Relaxed structures: CaMgTe2

Biaxial strain was applied to CaMgTe2 in the (0001) plane. Positive strain is tensile. Indices refer to the conventional cell of the ordered crystal (R-3m). On the cubic axes of the simpler crystal in which Mg and Ca aren't told apart, (0001) is of the type {111}. The atoms and the rest of the lattice relaxed, so that the only stress is the imposed one.

CaMgTe2 (R-3m), -1.2% biaxial strain in the (0001) plane, relaxed in r2SCAN (VASP):
{"group": "R-3m", "cell": {"a": 4.304, "c": 21.606}, "sites": [["Ca", "3a", 0, 0, 0], ["Mg", "3b", 0, 0, 0.5], ["Te", "6c", 0, 0, 0.2432]]}

CaMgTe2 (R-3m), -1.2% biaxial strain in the (0001) plane, relaxed in PBEsol (Quantum ESPRESSO):
{"group": "R-3m", "cell": {"a": 4.258, "c": 21.376}, "sites": [["Ca", "3a", 0, 0, 0], ["Mg", "3b", 0, 0, 0.5], ["Te", "6c", 0, 0, 0.2435]]}

CaMgTe2 (R-3m), -2.4% biaxial strain in the (0001) plane, relaxed in r2SCAN (VASP):
{"group": "R-3m", "cell": {"a": 4.251, "c": 21.782}, "sites": [["Ca", "3a", 0, 0, 0], ["Mg", "3b", 0, 0, 0.5], ["Te", "6c", 0, 0, 0.2431]]}

CaMgTe2 (R-3m), -2.4% biaxial strain in the (0001) plane, relaxed in PBEsol (Quantum ESPRESSO):
{"group": "R-3m", "cell": {"a": 4.206, "c": 21.569}, "sites": [["Ca", "3a", 0, 0, 0], ["Mg", "3b", 0, 0, 0.5], ["Te", "6c", 0, 0, 0.2434]]}

CaMgTe2 (R-3m), -3.6% biaxial strain in the (0001) plane, relaxed in r2SCAN (VASP):
{"group": "R-3m", "cell": {"a": 4.199, "c": 21.959}, "sites": [["Ca", "3a", 0, 0, 0], ["Mg", "3b", 0, 0, 0.5], ["Te", "6c", 0, 0, 0.2431]]}

CaMgTe2 (R-3m), -3.6% biaxial strain in the (0001) plane, relaxed in PBEsol (Quantum ESPRESSO):
{"group": "R-3m", "cell": {"a": 4.155, "c": 21.763}, "sites": [["Ca", "3a", 0, 0, 0], ["Mg", "3b", 0, 0, 0.5], ["Te", "6c", 0, 0, 0.2434]]}

CaMgTe2 (R-3m), -3.6% biaxial strain in the (0001) plane, other dimensions held, relaxed in r2SCAN (VASP):
{"group": "R-3m", "cell": {"a": 4.199, "c": 21.433}, "sites": [["Ca", "3a", 0, 0, 0], ["Mg", "3b", 0, 0, 0.5], ["Te", "6c", 0, 0, 0.2432]]}

CaMgTe2 (R-3m), -3.6% biaxial strain in the (0001) plane, other dimensions held, relaxed in PBEsol (Quantum ESPRESSO):
{"group": "R-3m", "cell": {"a": 4.155, "c": 21.183}, "sites": [["Ca", "3a", 0, 0, 0], ["Mg", "3b", 0, 0, 0.5], ["Te", "6c", 0, 0, 0.2435]]}
